Relaxed structures: Sc3In2N5

In Sc3In2N5, a fraction x of the In atoms was replaced by Ga. Every composition used one cell of 10 atoms with 2 of these sites, and the atoms and the lattice relaxed.

Sc3InGaN5 (Cm), relaxed in PBE:
{"group": "Cm", "cell": {"a": 10.067, "b": 4.539, "c": 7.086, "beta": 134.7}, "sites": [["Ga", "2a", 0.2981, 0.5, 0.1988], ["In", "2a", 0.1987, 0, 0.7996], ["N", "2a", 0.0144, 0.5, 0.0081], ["N", "2a", 0.0924, 0, 0.3864], ["N", "2a", 0.2025, 0.5, 0.8091], ["N", "2a", 0.3049, 0, 0.2107], ["N", "2a", 0.39, 0.5, 0.5936], ["Sc", "2a", 0.0019, 0, 0.0008], ["Sc", "2a", 0.0967, 0.5, 0.3945], ["Sc", "2a", 0.4003, 0, 0.5984]]}
